SSeI4 (Cmmm)

SSeI4 was derived from TeSeI4 (Cmmm; itself made from TeI2 by substitution) by replacing Te by S.

Method
We optimised the atoms and lattice with plane-wave rev-vdW-DF2 in VASP, keeping the symmetry. We then ran the hybrid HSE06@PBE (GPAW) on the result.

Computing times, on virtual CPUs of a shared server
Method | k-points | One run
rev-vdW-DF2 (VASP) | 5×5×10 | not given
HSE06@PBE (GPAW) | 3×3×6 | 2.9 min on 2 CPUs
One run is the wall time to compute the 6-atom cell from scratch, at fixed geometry with those k-points, plus any analysis of its bands, orbitals and charges, which differs between methods.

A machine-learned potential finds that this structure, once disturbed, distorts and gains at least 69 meV per atom. The HSE06@PBE k-mesh misses a band edge, which was reached by a step of 0.11 eV along the rev-vdW-DF2 bands. Spin-orbit coupling is left out of the properties listed below, though the crystal holds I. The formation energy's elemental references include the I2 molecule and the S8 molecule. In rev-vdW-DF2, the conduction edge lies off the points of symmetry and was only roughly located, which at times puts the electron mass 10% or more off. In rev-vdW-DF2, the valence edge lies off the points of symmetry and was only roughly located, which at times puts the hole mass 10% or more off. A review of the runs doubts the band gap from HSE06@PBE (GPAW), as the step to a band edge, which was taken from another method's bands, may not hold here.

Structure
data_SSeI4
_symmetry_space_group_name_H-M 'Cmmm'
_symmetry_Int_Tables_number 65
_cell_length_a 10.959
_cell_length_b 11.075
_cell_length_c 3.822
_cell_angle_alpha 90
_cell_angle_beta 90
_cell_angle_gamma 90
loop_
_atom_site_label
_atom_site_fract_x
_atom_site_fract_y
_atom_site_fract_z
Se1 0 0 0
S1 0 0.5 0.5
I1 0.322 0 0
I2 0 0.1869 0.5

Se has 4 I at 2.82 Å; S has 4 I at 2.73 Å.

Properties
Band gap (eV): rev-vdW-DF2 gives 0.67, HSE06@PBE gives 1.34
Formation energy (eV/atom): rev-vdW-DF2 gives −0.145
Volume per atom (Å³): rev-vdW-DF2 gives 38.65
Harmonic-mean electron mass (m_e): rev-vdW-DF2 gives 0.394
Harmonic-mean hole mass (m_e): rev-vdW-DF2 gives 0.78

In rev-vdW-DF2 the gap is indirect; the valence edge is mainly Se p and I p; the conduction edge is mainly I p and S p.